Relaxed structures: Y2ScInN4

Biaxial strain was applied to Y2ScInN4 in the (0001) plane. Positive strain is tensile. The atoms and the rest of the lattice relaxed, so that the only stress is the imposed one.

Y2ScInN4 (R3m), -1.5% biaxial strain in the (0001) plane, relaxed in PBE (VASP):
{"group": "R3m", "cell": {"a": 3.336, "c": 32.858}, "sites": [["In", "3a", 0, 0, 0.2519], ["N", "3a", 0, 0, 0.1251], ["N", "3a", 0, 0, 0.3709], ["N", "3a", 0, 0, 0.6276], ["N", "3a", 0, 0, 0.8777], ["Sc", "3a", 0, 0, 0.9976], ["Y", "3a", 0, 0, 0.5019], ["Y", "3a", 0, 0, 0.7473]]}

Y2ScInN4 (R3m), -3% biaxial strain in the (0001) plane, relaxed in PBE (VASP):
{"group": "R3m", "cell": {"a": 3.285, "c": 33.115}, "sites": [["In", "3a", 0, 0, 0.748], ["N", "3a", 0, 0, 0.1223], ["N", "3a", 0, 0, 0.3724], ["N", "3a", 0, 0, 0.6292], ["N", "3a", 0, 0, 0.875], ["Sc", "3a", 0, 0, 0.0023], ["Y", "3a", 0, 0, 0.2527], ["Y", "3a", 0, 0, 0.4981]]}

Y2ScInN4 (R3m), -4.5% biaxial strain in the (0001) plane, relaxed in PBE (VASP):
{"group": "R3m", "cell": {"a": 3.235, "c": 33.377}, "sites": [["In", "3a", 0, 0, 0.748], ["N", "3a", 0, 0, 0.1222], ["N", "3a", 0, 0, 0.3725], ["N", "3a", 0, 0, 0.6293], ["N", "3a", 0, 0, 0.875], ["Sc", "3a", 0, 0, 0.0022], ["Y", "3a", 0, 0, 0.2527], ["Y", "3a", 0, 0, 0.4981]]}

Y2ScInN4 (R3m), -4.5% biaxial strain in the (0001) plane, other dimensions held, relaxed in PBE (VASP):
{"group": "R3m", "cell": {"a": 3.235, "c": 32.605}, "sites": [["In", "3a", 0, 0, 0.7479], ["N", "3a", 0, 0, 0.1221], ["N", "3a", 0, 0, 0.3725], ["N", "3a", 0, 0, 0.6295], ["N", "3a", 0, 0, 0.875], ["Sc", "3a", 0, 0, 0.0024], ["Y", "3a", 0, 0, 0.2528], ["Y", "3a", 0, 0, 0.498]]}
